Relaxed structures: Hf2SnSiO8

A uniaxial stress strained Hf2SnSiO8 along [110]. Positive strain is tensile. The atoms and the rest of the lattice relaxed, so that the only stress is the imposed one.

Hf2SnSiO8 (I-4m2), -2.4% uniaxial strain along [110], relaxed in PBE:
{"group": "F222", "cell": {"a": 6.443, "b": 9.346, "c": 9.716}, "sites": [["Hf", "4a", 0, 0, 0], ["Hf", "4c", 0.25, 0.25, 0.25], ["O", "16k", 0.0305, 0.1538, 0.8483], ["O", "16k", 0.1738, 0.0894, 0.4082], ["Si", "4b", 0, 0, 0.5], ["Sn", "4d", 0.25, 0.25, 0.75]]}

Hf2SnSiO8 (I-4m2), -1.2% uniaxial strain along [110], relaxed in PBE:
{"group": "F222", "cell": {"a": 6.432, "b": 9.461, "c": 9.646}, "sites": [["Hf", "4a", 0, 0, 0], ["Hf", "4c", 0.25, 0.25, 0.25], ["O", "16k", 0.0304, 0.1532, 0.8478], ["O", "16k", 0.1738, 0.0901, 0.4088], ["Si", "4b", 0, 0, 0.5], ["Sn", "4d", 0.25, 0.25, 0.75]]}

Hf2SnSiO8 (I-4m2), +1.2% uniaxial strain along [110], relaxed in PBE:
{"group": "F222", "cell": {"a": 6.412, "b": 9.507, "c": 9.691}, "sites": [["Hf", "4a", 0, 0, 0], ["Hf", "4d", 0.25, 0.25, 0.75], ["O", "16k", 0.0302, 0.1531, 0.1523], ["O", "16k", 0.174, 0.0899, 0.5909], ["Si", "4b", 0, 0, 0.5], ["Sn", "4c", 0.25, 0.25, 0.25]]}

Hf2SnSiO8 (I-4m2), +2.4% uniaxial strain along [110], relaxed in PBE:
{"group": "F222", "cell": {"a": 6.403, "b": 9.438, "c": 9.806}, "sites": [["Hf", "4a", 0, 0, 0], ["Hf", "4d", 0.25, 0.25, 0.75], ["O", "16k", 0.03, 0.1535, 0.152], ["O", "16k", 0.1743, 0.0893, 0.5911], ["Si", "4b", 0, 0, 0.5], ["Sn", "4c", 0.25, 0.25, 0.25]]}

Hf2SnSiO8 (I-4m2), +2.4% uniaxial strain along [110], other dimensions held, relaxed in PBE:
{"group": "F222", "cell": {"a": 6.422, "b": 9.576, "c": 9.806}, "sites": [["Hf", "4a", 0, 0, 0], ["Hf", "4d", 0.25, 0.25, 0.75], ["O", "16k", 0.0299, 0.1532, 0.1524], ["O", "16k", 0.1743, 0.0894, 0.5904], ["Si", "4b", 0, 0, 0.5], ["Sn", "4c", 0.25, 0.25, 0.25]]}
